Relaxed structures: SrMg4Sc

A uniaxial stress strained SrMg4Sc along [110]. Positive strain is tensile. The atoms and the rest of the lattice relaxed, so that the only stress is the imposed one.

SrMg4Sc (F-43m), relaxed in PBEsol (our DFT code):
{"group": "F-43m", "cell": {"a": 8.578}, "sites": [["Mg", "16e", 0.1239, 0.1239, 0.6239], ["Sc", "4c", 0.25, 0.25, 0.25], ["Sr", "4a", 0, 0, 0]]}

SrMg4Sc (F-43m), relaxed in AM05 (VASP):
{"group": "F-43m", "cell": {"a": 8.602}, "sites": [["Mg", "16e", 0.1239, 0.1239, 0.6239], ["Sc", "4c", 0.25, 0.25, 0.25], ["Sr", "4a", 0, 0, 0]]}

SrMg4Sc (F-43m), relaxed in BEEF-vdW (VASP):
{"group": "F-43m", "cell": {"a": 8.66}, "sites": [["Mg", "16e", 0.1238, 0.1238, 0.3762], ["Sc", "4d", 0.25, 0.25, 0.75], ["Sr", "4a", 0, 0, 0]]}

SrMg4Sc (F-43m), relaxed in r2SCAN+D3(BJ) (our DFT code):
{"group": "F-43m", "cell": {"a": 8.582}, "sites": [["Mg", "16e", 0.1239, 0.1239, 0.6239], ["Sc", "4c", 0.25, 0.25, 0.25], ["Sr", "4a", 0, 0, 0]]}

SrMg4Sc (F-43m), relaxed in HSE06 (our DFT code):
{"group": "F-43m", "cell": {"a": 8.658}, "sites": [["Mg", "16e", 0.124, 0.124, 0.376], ["Sc", "4d", 0.25, 0.25, 0.75], ["Sr", "4a", 0, 0, 0]]}

SrMg4Sc (F-43m), relaxed in WC (SIESTA):
{"group": "F-43m", "cell": {"a": 8.574}, "sites": [["Mg", "16e", 0.1239, 0.1239, 0.3761], ["Sc", "4d", 0.25, 0.25, 0.75], ["Sr", "4a", 0, 0, 0]]}

SrMg4Sc (F-43m), +0.8% uniaxial strain along [110], relaxed in r2SCAN (our DFT code):
{"group": "Imm2", "cell": {"a": 6.114, "b": 6.165, "c": 8.621}, "sites": [["Mg", "4c", 0.2482, 0, 0.6233], ["Mg", "4d", 0, 0.2477, 0.3763], ["Sc", "2b", 0, 0.5, 0.7506], ["Sr", "2a", 0, 0, 0.0001]]}

SrMg4Sc (F-43m), +0.8% uniaxial strain along [110], relaxed in PBEsol (our DFT code):
{"group": "Imm2", "cell": {"a": 6.063, "b": 6.114, "c": 8.551}, "sites": [["Mg", "4c", 0.2483, 0, 0.6234], ["Mg", "4d", 0, 0.2478, 0.3763], ["Sc", "2b", 0, 0.5, 0.7506], ["Sr", "2a", 0, 0, 0.0001]]}

SrMg4Sc (F-43m), +0.8% uniaxial strain along [110], relaxed in AM05 (VASP):
{"group": "Imm2", "cell": {"a": 6.08, "b": 6.131, "c": 8.572}, "sites": [["Mg", "4c", 0.2483, 0, 0.3766], ["Mg", "4d", 0, 0.2478, 0.6237], ["Sc", "2b", 0, 0.5, 0.2495], ["Sr", "2a", 0, 0, 0.9999]]}

SrMg4Sc (F-43m), +0.8% uniaxial strain along [110], relaxed in BEEF-vdW (VASP):
{"group": "Imm2", "cell": {"a": 6.121, "b": 6.173, "c": 8.633}, "sites": [["Mg", "4c", 0.2482, 0, 0.3768], ["Mg", "4d", 0, 0.2477, 0.6236], ["Sc", "2b", 0, 0.5, 0.2493], ["Sr", "2a", 0, 0, 0.9999]]}

SrMg4Sc (F-43m), +0.8% uniaxial strain along [110], relaxed in r2SCAN+D3(BJ) (our DFT code):
{"group": "Imm2", "cell": {"a": 6.064, "b": 6.117, "c": 8.557}, "sites": [["Mg", "4c", 0.2482, 0, 0.6234], ["Mg", "4d", 0, 0.2478, 0.3763], ["Sc", "2b", 0, 0.5, 0.7505], ["Sr", "2a", 0, 0, 0.0001]]}

SrMg4Sc (F-43m), +0.8% uniaxial strain along [110], relaxed in HSE06 (our DFT code):
{"group": "Imm2", "cell": {"a": 6.117, "b": 6.171, "c": 8.63}, "sites": [["Mg", "4c", 0.2485, 0, 0.6235], ["Mg", "4d", 0, 0.2481, 0.3762], ["Sc", "2b", 0, 0.5, 0.7505], ["Sr", "2a", 0, 0, 0.0001]]}

SrMg4Sc (F-43m), +0.8% uniaxial strain along [110], relaxed in WC (SIESTA):
{"group": "Imm2", "cell": {"a": 6.061, "b": 6.111, "c": 8.544}, "sites": [["Mg", "4c", 0.2484, 0, 0.6234], ["Mg", "4d", 0, 0.2479, 0.3762], ["Sc", "2b", 0, 0.5, 0.7506], ["Sr", "2a", 0, 0, 0.0001]]}

SrMg4Sc (F-43m), +1.6% uniaxial strain along [110], relaxed in r2SCAN (our DFT code):
{"group": "Imm2", "cell": {"a": 6.113, "b": 6.214, "c": 8.593}, "sites": [["Mg", "4c", 0.2488, 0, 0.6228], ["Mg", "4d", 0, 0.2478, 0.3765], ["Sc", "2b", 0, 0.5, 0.7512], ["Sr", "2a", 0, 0, 0.0002]]}

SrMg4Sc (F-43m), +1.6% uniaxial strain along [110], relaxed in PBEsol (our DFT code):
{"group": "Imm2", "cell": {"a": 6.06, "b": 6.163, "c": 8.522}, "sites": [["Mg", "4c", 0.2488, 0, 0.6229], ["Mg", "4d", 0, 0.2479, 0.3764], ["Sc", "2b", 0, 0.5, 0.7512], ["Sr", "2a", 0, 0, 0.0003]]}

SrMg4Sc (F-43m), +1.6% uniaxial strain along [110], relaxed in AM05 (VASP):
{"group": "Imm2", "cell": {"a": 6.079, "b": 6.18, "c": 8.542}, "sites": [["Mg", "4c", 0.2488, 0, 0.6229], ["Mg", "4d", 0, 0.2479, 0.3764], ["Sc", "2b", 0, 0.5, 0.7511], ["Sr", "2a", 0, 0, 0.0003]]}

SrMg4Sc (F-43m), +1.6% uniaxial strain along [110], relaxed in BEEF-vdW (VASP):
{"group": "Imm2", "cell": {"a": 6.118, "b": 6.222, "c": 8.605}, "sites": [["Mg", "4c", 0.2489, 0, 0.3774], ["Mg", "4d", 0, 0.2479, 0.6234], ["Sc", "2b", 0, 0.5, 0.2487], ["Sr", "2a", 0, 0, 0.9997]]}

SrMg4Sc (F-43m), +1.6% uniaxial strain along [110], relaxed in r2SCAN+D3(BJ) (our DFT code):
{"group": "Imm2", "cell": {"a": 6.062, "b": 6.166, "c": 8.53}, "sites": [["Mg", "4c", 0.2488, 0, 0.6229], ["Mg", "4d", 0, 0.2479, 0.3764], ["Sc", "2b", 0, 0.5, 0.751], ["Sr", "2a", 0, 0, 0.0003]]}

SrMg4Sc (F-43m), +1.6% uniaxial strain along [110], relaxed in HSE06 (our DFT code):
{"group": "Imm2", "cell": {"a": 6.115, "b": 6.22, "c": 8.599}, "sites": [["Mg", "4c", 0.249, 0, 0.623], ["Mg", "4d", 0, 0.2483, 0.3764], ["Sc", "2b", 0, 0.5, 0.751], ["Sr", "2a", 0, 0, 0.0003]]}

SrMg4Sc (F-43m), +1.6% uniaxial strain along [110], relaxed in WC (SIESTA):
{"group": "Imm2", "cell": {"a": 6.059, "b": 6.159, "c": 8.516}, "sites": [["Mg", "4c", 0.2489, 0, 0.6229], ["Mg", "4d", 0, 0.2479, 0.3763], ["Sc", "2b", 0, 0.5, 0.7512], ["Sr", "2a", 0, 0, 0.0003]]}

SrMg4Sc (F-43m), +2.4% uniaxial strain along [110], relaxed in r2SCAN (our DFT code):
{"group": "Imm2", "cell": {"a": 6.111, "b": 6.263, "c": 8.566}, "sites": [["Mg", "4c", 0.2494, 0, 0.3778], ["Mg", "4d", 0, 0.248, 0.6233], ["Sc", "2b", 0, 0.5, 0.2482], ["Sr", "2a", 0, 0, 0.9996]]}

SrMg4Sc (F-43m), +2.4% uniaxial strain along [110], relaxed in PBEsol (our DFT code):
{"group": "Imm2", "cell": {"a": 6.059, "b": 6.211, "c": 8.493}, "sites": [["Mg", "4c", 0.2493, 0, 0.3776], ["Mg", "4d", 0, 0.248, 0.6234], ["Sc", "2b", 0, 0.5, 0.2483], ["Sr", "2a", 0, 0, 0.9996]]}

SrMg4Sc (F-43m), +2.4% uniaxial strain along [110], relaxed in AM05 (VASP):
{"group": "Imm2", "cell": {"a": 6.077, "b": 6.229, "c": 8.511}, "sites": [["Mg", "4c", 0.2493, 0, 0.6224], ["Mg", "4d", 0, 0.2481, 0.3766], ["Sc", "2b", 0, 0.5, 0.7516], ["Sr", "2a", 0, 0, 0.0004]]}

SrMg4Sc (F-43m), +2.4% uniaxial strain along [110], relaxed in BEEF-vdW (VASP):
{"group": "Imm2", "cell": {"a": 6.117, "b": 6.271, "c": 8.576}, "sites": [["Mg", "4c", 0.2495, 0, 0.3779], ["Mg", "4d", 0, 0.248, 0.6232], ["Sc", "2b", 0, 0.5, 0.2481], ["Sr", "2a", 0, 0, 0.9996]]}

SrMg4Sc (F-43m), +2.4% uniaxial strain along [110], relaxed in r2SCAN+D3(BJ) (our DFT code):
{"group": "Imm2", "cell": {"a": 6.06, "b": 6.214, "c": 8.504}, "sites": [["Mg", "4c", 0.2493, 0, 0.3776], ["Mg", "4d", 0, 0.248, 0.6234], ["Sc", "2b", 0, 0.5, 0.2484], ["Sr", "2a", 0, 0, 0.9996]]}

SrMg4Sc (F-43m), +2.4% uniaxial strain along [110], relaxed in HSE06 (our DFT code):
{"group": "Imm2", "cell": {"a": 6.112, "b": 6.269, "c": 8.57}, "sites": [["Mg", "4c", 0.2496, 0, 0.6224], ["Mg", "4d", 0, 0.2484, 0.3766], ["Sc", "2b", 0, 0.5, 0.7516], ["Sr", "2a", 0, 0, 0.0004]]}

SrMg4Sc (F-43m), +2.4% uniaxial strain along [110], relaxed in WC (SIESTA):
{"group": "Imm2", "cell": {"a": 6.058, "b": 6.208, "c": 8.486}, "sites": [["Mg", "4c", 0.2494, 0, 0.3776], ["Mg", "4d", 0, 0.2481, 0.6235], ["Sc", "2b", 0, 0.5, 0.2482], ["Sr", "2a", 0, 0, 0.9996]]}

SrMg4Sc (F-43m), +2.4% uniaxial strain along [110], other dimensions held, relaxed in r2SCAN (our DFT code):
{"group": "Imm2", "cell": {"a": 6.116, "b": 6.263, "c": 8.649}, "sites": [["Mg", "4c", 0.2489, 0, 0.3773], ["Mg", "4d", 0, 0.2474, 0.6238], ["Sc", "2b", 0, 0.5, 0.2481], ["Sr", "2a", 0, 0, 0.9997]]}

SrMg4Sc (F-43m), +2.4% uniaxial strain along [110], other dimensions held, relaxed in PBEsol (our DFT code):
{"group": "Imm2", "cell": {"a": 6.066, "b": 6.211, "c": 8.578}, "sites": [["Mg", "4c", 0.2489, 0, 0.6228], ["Mg", "4d", 0, 0.2475, 0.3761], ["Sc", "2b", 0, 0.5, 0.7519], ["Sr", "2a", 0, 0, 0.0003]]}

SrMg4Sc (F-43m), +2.4% uniaxial strain along [110], other dimensions held, relaxed in AM05 (VASP):
{"group": "Imm2", "cell": {"a": 6.083, "b": 6.229, "c": 8.602}, "sites": [["Mg", "4c", 0.2488, 0, 0.6228], ["Mg", "4d", 0, 0.2475, 0.3761], ["Sc", "2b", 0, 0.5, 0.7517], ["Sr", "2a", 0, 0, 0.0004]]}

SrMg4Sc (F-43m), +2.4% uniaxial strain along [110], other dimensions held, relaxed in BEEF-vdW (VASP):
{"group": "Imm2", "cell": {"a": 6.124, "b": 6.271, "c": 8.66}, "sites": [["Mg", "4c", 0.2489, 0, 0.3774], ["Mg", "4d", 0, 0.2475, 0.6237], ["Sc", "2b", 0, 0.5, 0.248], ["Sr", "2a", 0, 0, 0.9996]]}

SrMg4Sc (F-43m), +2.4% uniaxial strain along [110], other dimensions held, relaxed in r2SCAN+D3(BJ) (our DFT code):
{"group": "Imm2", "cell": {"a": 6.069, "b": 6.214, "c": 8.582}, "sites": [["Mg", "4c", 0.2489, 0, 0.6228], ["Mg", "4d", 0, 0.2476, 0.3762], ["Sc", "2b", 0, 0.5, 0.7515], ["Sr", "2a", 0, 0, 0.0004]]}

SrMg4Sc (F-43m), +2.4% uniaxial strain along [110], other dimensions held, relaxed in HSE06 (our DFT code):
{"group": "Imm2", "cell": {"a": 6.122, "b": 6.269, "c": 8.658}, "sites": [["Mg", "4c", 0.2491, 0, 0.6229], ["Mg", "4d", 0, 0.2478, 0.3761], ["Sc", "2b", 0, 0.5, 0.7517], ["Sr", "2a", 0, 0, 0.0003]]}

SrMg4Sc (F-43m), +2.4% uniaxial strain along [110], other dimensions held, relaxed in WC (SIESTA):
{"group": "Imm2", "cell": {"a": 6.062, "b": 6.208, "c": 8.574}, "sites": [["Mg", "4c", 0.249, 0, 0.6228], ["Mg", "4d", 0, 0.2476, 0.376], ["Sc", "2b", 0, 0.5, 0.752], ["Sr", "2a", 0, 0, 0.0003]]}
